Relaxed structures: CaMgSi2O6

In CaMgSi2O6, a fraction x of the Mg atoms was replaced by Cd. Every composition used one cell of 20 atoms with 2 of these sites, and the atoms and the lattice relaxed.

Ca2MgCdSi4O12 (C2), relaxed in LDA (Quantum ESPRESSO):
{"group": "C2", "cell": {"a": 9.825, "b": 8.975, "c": 5.24, "beta": 104.79}, "sites": [["Ca", "2a", 0, 0.3026, 0], ["Ca", "2b", 0, 0.6953, 0.5], ["Cd", "2b", 0, 0.0912, 0.5], ["Mg", "2a", 0, 0.9048, 0], ["O", "4c", 0.1179, 0.8998, 0.3817], ["O", "4c", 0.1212, 0.0893, 0.9255], ["O", "4c", 0.1324, 0.7482, 0.9163], ["O", "4c", 0.141, 0.2568, 0.4083], ["O", "4c", 0.145, 0.4786, 0.7531], ["O", "4c", 0.1558, 0.5261, 0.2616], ["Si", "4c", 0.2105, 0.5952, 0.009], ["Si", "4c", 0.2141, 0.409, 0.5175]]}
